BaSrICl3 (R3m)

This crystal was built from BaSrCl4 (R-3m) by replacing 25% of the Cl by I in an ordered pattern.

Structure relaxed by r2SCAN in a DFT program. Relaxed separately: the hybrid HSE06 and PBEsol.

Computing times, on virtual CPUs of a shared AMD EPYC server
Method | k-points | One run
r2SCAN | 6×6×6 | 41 s on 1 CPU
PBEsol | 6×6×6 | 31 s on 1 CPU
HSE06 | 3×3×3 | 42 s on 1 CPU
One run is the wall time to compute the 6-atom cell from scratch, at fixed geometry with those k-points, plus any analysis of its bands, orbitals and charges, which differs between methods. Semilocal runs correct the energies, forces and stresses of HSE06 for a coarse k-mesh, and a single run's time leaves them out.

Spin-orbit coupling is left out of the properties listed below, though the crystal holds I. The formation energy's elemental references include the I2 molecule. The HSE06 k-mesh is coarse, which can put its gap about 0.05 eV off.

Property | Method and value
Band gap (eV) | r2SCAN gives 5.33, HSE06 gives 5.76, PBEsol gives 4.76
Formation energy (eV/atom) | r2SCAN gives −2.696, HSE06 gives −2.539, PBEsol gives −2.431
Volume per atom (Å³) | r2SCAN gives 35.48, HSE06 gives 35.75, PBEsol gives 33.83
Mean static permittivity | r2SCAN gives 6.8, PBEsol gives 7.2
Bulk modulus (GPa) | HSE06 gives 20, PBEsol gives 24
Harmonic-mean electron mass (m_e) | HSE06 gives 0.369, PBEsol gives 0.357

In r2SCAN the gap is direct; the valence edge is mainly I p; the conduction edge is mainly Sr s and Ba s.

At 0 K, r2SCAN finds no imaginary vibration at the zone centre.

data_BaSrICl3
_symmetry_space_group_name_H-M 'R3m'
_symmetry_Int_Tables_number 160
_cell_length_a 5.027
_cell_length_b 5.027
_cell_length_c 29.177
_cell_angle_alpha 90
_cell_angle_beta 90
_cell_angle_gamma 120
loop_
_atom_site_label
_atom_site_fract_x
_atom_site_fract_y
_atom_site_fract_z
I1 0 0 0.8754
Cl1 0 0 0.1186
Cl2 0 0 0.637
Cl3 0 0 0.3819
Sr1 0 0 0.4821
Ba1 0 0 0.0051

Ba has 7 Cl at 3.08 to 3.31 and 1 I at 3.78 Å; Sr has 4 Cl at 2.92 to 3.03 and 3 I at 3.39 Å.